Relaxed structures: Mg3CdO4

In Mg3CdO4, every Cd atom was replaced by Ca or Hg. Each began in the structure of Mg3CdO4, and the atoms and the lattice relaxed within its symmetry.

Mg3CdO4 (Cmmm), relaxed in revTPSS (VASP):
{"group": "Cmmm", "cell": {"a": 6.224, "b": 8.769, "c": 3.084}, "sites": [["Cd", "2b", 0, 0.5, 0], ["Mg", "2a", 0, 0, 0], ["Mg", "4f", 0.25, 0.25, 0.5], ["O", "4h", 0.2267, 0, 0.5], ["O", "4i", 0, 0.2396, 0]]}

Mg3CaO4 (Cmmm), relaxed in revTPSS (VASP):
{"group": "Cmmm", "cell": {"a": 6.232, "b": 8.799, "c": 3.109}, "sites": [["Ca", "2b", 0, 0.5, 0], ["Mg", "2a", 0, 0, 0], ["Mg", "4f", 0.25, 0.25, 0.5], ["O", "4h", 0.2315, 0, 0.5], ["O", "4i", 0, 0.2408, 0]]}

Mg3HgO4 (Cmmm), relaxed in revTPSS (VASP):
{"group": "Cmmm", "cell": {"a": 6.328, "b": 8.861, "c": 3.112}, "sites": [["Hg", "2b", 0, 0.5, 0], ["Mg", "2a", 0, 0, 0], ["Mg", "4f", 0.25, 0.25, 0.5], ["O", "4h", 0.2171, 0, 0.5], ["O", "4i", 0, 0.2363, 0]]}
